Relaxed structures: AlInGa2Zn2O8

A uniaxial stress strained AlInGa2Zn2O8 along [100]. Positive strain is tensile. Indices refer to the conventional cell of the ordered crystal (Pm). On the hexagonal axes of the simpler crystal in which Al and In aren't told apart, [100] is of the type <10-10>. The atoms and the rest of the lattice relaxed, so that the only stress is the imposed one.

AlInGa2Zn2O8 (Pm), -0.5% uniaxial strain along [100], relaxed in PBEsol (VASP):
{"group": "Pm", "cell": {"a": 5.574, "b": 3.217, "c": 8.738, "beta": 101.9}, "sites": [["Al", "1a", 0.9959, 0, 0.9903], ["Ga", "1a", 0.211, 0, 0.6443], ["Ga", "1b", 0.7152, 0.5, 0.6428], ["In", "1b", 0.4961, 0.5, 0.9873], ["O", "1a", 0.1457, 0, 0.4152], ["O", "1a", 0.2569, 0, 0.8771], ["O", "1a", 0.7332, 0, 0.1041], ["O", "1a", 0.8739, 0, 0.631], ["O", "1b", 0.1742, 0.5, 0.1036], ["O", "1b", 0.387, 0.5, 0.6591], ["O", "1b", 0.6319, 0.5, 0.4055], ["O", "1b", 0.8185, 0.5, 0.874], ["Zn", "1a", 0.7852, 0, 0.3361], ["Zn", "1b", 0.2751, 0.5, 0.3296]]}

AlInGa2Zn2O8 (Pm), -1% uniaxial strain along [100], relaxed in PBEsol (VASP):
{"group": "Pm", "cell": {"a": 5.546, "b": 3.225, "c": 8.742, "beta": 101.75}, "sites": [["Al", "1a", 0.9959, 0, 0.9902], ["Ga", "1a", 0.2108, 0, 0.6443], ["Ga", "1b", 0.715, 0.5, 0.6428], ["In", "1b", 0.4961, 0.5, 0.9874], ["O", "1a", 0.1468, 0, 0.4153], ["O", "1a", 0.2573, 0, 0.8771], ["O", "1a", 0.7331, 0, 0.1041], ["O", "1a", 0.8727, 0, 0.6313], ["O", "1b", 0.1742, 0.5, 0.1038], ["O", "1b", 0.3855, 0.5, 0.6589], ["O", "1b", 0.6333, 0.5, 0.4056], ["O", "1b", 0.8187, 0.5, 0.8739], ["Zn", "1a", 0.7853, 0, 0.3358], ["Zn", "1b", 0.2752, 0.5, 0.3296]]}

AlInGa2Zn2O8 (Pm), -1.5% uniaxial strain along [100], relaxed in PBEsol (VASP):
{"group": "Pm", "cell": {"a": 5.518, "b": 3.235, "c": 8.746, "beta": 101.6}, "sites": [["Al", "1a", 0.9959, 0, 0.9902], ["Ga", "1a", 0.2106, 0, 0.6442], ["Ga", "1b", 0.7148, 0.5, 0.6427], ["In", "1b", 0.4961, 0.5, 0.9874], ["O", "1a", 0.1481, 0, 0.4154], ["O", "1a", 0.2578, 0, 0.8771], ["O", "1a", 0.7329, 0, 0.1042], ["O", "1a", 0.8714, 0, 0.6316], ["O", "1b", 0.1742, 0.5, 0.104], ["O", "1b", 0.384, 0.5, 0.6587], ["O", "1b", 0.6348, 0.5, 0.4057], ["O", "1b", 0.8189, 0.5, 0.8738], ["Zn", "1a", 0.7853, 0, 0.3355], ["Zn", "1b", 0.2752, 0.5, 0.3295]]}

AlInGa2Zn2O8 (Pm), -1.5% uniaxial strain along [100], other dimensions held, relaxed in PBEsol (VASP):
{"group": "Pm", "cell": {"a": 5.518, "b": 3.208, "c": 8.727, "beta": 101.87}, "sites": [["Al", "1a", 0.9963, 0, 0.9902], ["Ga", "1a", 0.2108, 0, 0.6442], ["Ga", "1b", 0.7148, 0.5, 0.6427], ["In", "1b", 0.4966, 0.5, 0.9874], ["O", "1a", 0.1467, 0, 0.4155], ["O", "1a", 0.2572, 0, 0.8769], ["O", "1a", 0.734, 0, 0.1046], ["O", "1a", 0.8726, 0, 0.6312], ["O", "1b", 0.1747, 0.5, 0.1038], ["O", "1b", 0.3856, 0.5, 0.6593], ["O", "1b", 0.6329, 0.5, 0.4057], ["O", "1b", 0.8191, 0.5, 0.8739], ["Zn", "1a", 0.7845, 0, 0.3354], ["Zn", "1b", 0.2742, 0.5, 0.3292]]}
